Relaxed structures: KYCuO3

In KYCuO3, every Cu atom was replaced by Ni or Pd. Each began in the structure of KYCuO3, and the atoms and the lattice relaxed within its symmetry.

KYPdO3 (Imm2), held on the lattice of KYCuO3, relaxed in PBEsol:
{"group": "Imm2", "cell": {"a": 3.371, "b": 3.903, "c": 11.967}, "sites": [["K", "2b", 0, 0.5, 0.6447], ["O", "2a", 0, 0, 0.9771], ["O", "2b", 0, 0.5, 0.1768], ["O", "2b", 0, 0.5, 0.8438], ["Pd", "2b", 0, 0.5, 0.0091], ["Y", "2b", 0, 0.5, 0.3485]]}
